Relaxed structures: TiH2

In TiH2, every H atom was replaced by F, Cl or Br. Each began in the structure of TiH2, and the atoms and the lattice relaxed within its symmetry.

TiF2 (Fm-3m), spin-polarized, relaxed in PBEsol (VASP):
{"group": "Fm-3m", "cell": {"a": 5.098}, "sites": [["F", "8c", 0.25, 0.25, 0.25], ["Ti", "4a", 0, 0, 0]]}

TiCl2 (Fm-3m), spin-polarized, relaxed in PBEsol (VASP):
{"group": "Fm-3m", "cell": {"a": 6.12}, "sites": [["Cl", "8c", 0.25, 0.25, 0.25], ["Ti", "4a", 0, 0, 0]]}

TiBr2 (Fm-3m), spin-polarized, relaxed in PBEsol (VASP):
{"group": "Fm-3m", "cell": {"a": 6.518}, "sites": [["Br", "8c", 0.25, 0.25, 0.25], ["Ti", "4a", 0, 0, 0]]}
